Relaxed structures: Cu6GeO8

In Cu6GeO8 at 6 GPa, every Cu atom was replaced by Fe or Zn. Each began in the structure of Cu6GeO8, and the atoms and the lattice relaxed at 6 GPa within its symmetry.

Cu6GeO8 (Fm-3m), at 6 GPa, relaxed in PBEsol (GPAW):
{"group": "Fm-3m", "cell": {"a": 8.93}, "sites": [["Cu", "24d", 0, 0.25, 0.25], ["Ge", "4a", 0, 0, 0], ["O", "32f", 0.1365, 0.1365, 0.1365]]}

Cu6GeO8 (Fm-3m), at 6 GPa, relaxed in N12 (VASP):
{"group": "Fm-3m", "cell": {"a": 8.902}, "sites": [["Cu", "24d", 0, 0.25, 0.25], ["Ge", "4a", 0, 0, 0], ["O", "32f", 0.1361, 0.1361, 0.1361]]}

Cu6GeO8 (Fm-3m), at 6 GPa, relaxed in AM05 (SIESTA):
{"group": "Fm-3m", "cell": {"a": 8.933}, "sites": [["Cu", "24d", 0, 0.25, 0.25], ["Ge", "4a", 0, 0, 0], ["O", "32f", 0.1374, 0.1374, 0.1374]]}

Fe6GeO8 (Fm-3m), at 6 GPa, spin-polarized, relaxed in r2SCAN (VASP):
{"group": "Fm-3m", "cell": {"a": 8.859}, "sites": [["Fe", "24d", 0, 0.25, 0.25], ["Ge", "4a", 0, 0, 0], ["O", "32f", 0.1374, 0.1374, 0.1374]]}

Fe6GeO8 (Fm-3m), at 6 GPa, spin-polarized, relaxed in PBEsol (GPAW):
{"group": "Fm-3m", "cell": {"a": 8.81}, "sites": [["Fe", "24d", 0, 0.25, 0.25], ["Ge", "4a", 0, 0, 0], ["O", "32f", 0.1398, 0.1398, 0.1398]]}

Fe6GeO8 (Fm-3m), at 6 GPa, spin-polarized, relaxed in N12 (VASP):
{"group": "Fm-3m", "cell": {"a": 8.761}, "sites": [["Fe", "24d", 0, 0.25, 0.25], ["Ge", "4a", 0, 0, 0], ["O", "32f", 0.1384, 0.1384, 0.1384]]}

Fe6GeO8 (Fm-3m), at 6 GPa, spin-polarized, relaxed in AM05 (SIESTA):
{"group": "Fm-3m", "cell": {"a": 8.788}, "sites": [["Fe", "24d", 0, 0.25, 0.25], ["Ge", "4a", 0, 0, 0], ["O", "32f", 0.1417, 0.1417, 0.1417]]}

Zn6GeO8 (Fm-3m), at 6 GPa, relaxed in r2SCAN (VASP):
{"group": "Fm-3m", "cell": {"a": 9.177}, "sites": [["Ge", "4a", 0, 0, 0], ["O", "32f", 0.1347, 0.1347, 0.1347], ["Zn", "24d", 0, 0.25, 0.25]]}

Zn6GeO8 (Fm-3m), at 6 GPa, relaxed in PBEsol (GPAW):
{"group": "Fm-3m", "cell": {"a": 9.164}, "sites": [["Ge", "4a", 0, 0, 0], ["O", "32f", 0.1347, 0.1347, 0.1347], ["Zn", "24d", 0, 0.25, 0.25]]}

Zn6GeO8 (Fm-3m), at 6 GPa, relaxed in N12 (VASP):
{"group": "Fm-3m", "cell": {"a": 9.159}, "sites": [["Ge", "4a", 0, 0, 0], ["O", "32f", 0.1346, 0.1346, 0.1346], ["Zn", "24d", 0, 0.25, 0.25]]}

Zn6GeO8 (Fm-3m), at 6 GPa, relaxed in AM05 (SIESTA):
{"group": "Fm-3m", "cell": {"a": 9.189}, "sites": [["Ge", "4a", 0, 0, 0], ["O", "32f", 0.1352, 0.1352, 0.1352], ["Zn", "24d", 0, 0.25, 0.25]]}
